Computed properties of Cd4TaNbO9 (P3c1)

This crystal was modelled from Mg4Ta2O9 (P-3c1) by replacing 50% of the Ta by Nb in an ordered pattern, then replacing Mg by Cd.

VASP relaxed the cell in r2SCAN, with PBE PAW potentials (O, Nb_sv, Cd, Ta_pv), a 520 eV cutoff, Gaussian smearing of 0.02 eV. That geometry also served for the hybrid HSE06 (VASP). A copy was also relaxed with PBEsol (VASP).

Computing times, on virtual CPUs of a shared AMD EPYC server
Method | k-points | One run
r2SCAN (VASP) | 5×5×2 | not given
r2SCAN (GPAW) | 5×5×2 | 94 min on 16 CPUs
PBEsol (VASP) | 5×5×2 | not given
DD-r2SCANH (VASP) | 3×3×1 | not given
HSE06 (VASP) | 3×3×1 | not given
HSE06+BSE (VASP) | 5×5×2 | not given
One run is the wall time to compute the 30-atom cell from scratch, at fixed geometry with those k-points, plus any analysis of its bands, orbitals and charges, which differs between methods. One run of DD-r2SCANH (VASP) leaves out the run for its permittivity. The time of a method with +BSE in its name includes its semilocal bands and screening, but not the run whose gap it borrows.

{"space_group": "P3c1 (No. 158)", "abc_angstrom": [5.573, 5.573, 14.633], "angles": [90, 90, 120], "sites": [["O", "6d", 0.2621, 0.0005, 0.2505], ["O", "6d", 0.2927, 0.3231, 0.4126], ["O", "6d", 0.3231, 0.293, 0.0882], ["Cd", "2b", 0.3333, 0.6667, 0.0203], ["Cd", "2c", 0.6667, 0.3333, 0.4778], ["Cd", "2b", 0.3333, 0.6667, 0.3004], ["Cd", "2c", 0.6667, 0.3333, 0.2003], ["Nb", "2a", 0, 0, 0.1421], ["Ta", "2a", 0, 0, 0.3554]]}

Band gap (eV): r2SCAN gives 2.80, HSE06 gives 3.86, PBEsol gives 2.22
Formation energy (eV/atom): r2SCAN gives −2.140, PBEsol gives −1.935
Volume per atom (Å³): r2SCAN gives 13.12, PBEsol gives 12.98
Harmonic-mean electron mass (m_e): r2SCAN gives 0.400, PBEsol gives 0.363
Harmonic-mean hole mass (m_e): r2SCAN gives 1.97, PBEsol gives 1.88

In r2SCAN the valence edge is mainly O p; the conduction edge is mainly Cd s and O s. Excitons were added by the Bethe-Salpeter equation (HSE06+BSE, in VASP), on r2SCAN bands moved rigidly to the gap of HSE06. The equation's k-mesh and limited bands can put its refractive index 5% off, or 10% near the absorption edge. HSE06's gap is often 1 to 3 eV too narrow in a wide-gap crystal, and about 1 eV in a thin film, which puts the excitons too low by as much, and an index up to 15% too high. In HSE06+BSE, the mean refractive index at 589 nm is 2.19.

At 0 K, the machine-learned potential PET-OMat-S finds no imaginary vibration at the zone centre.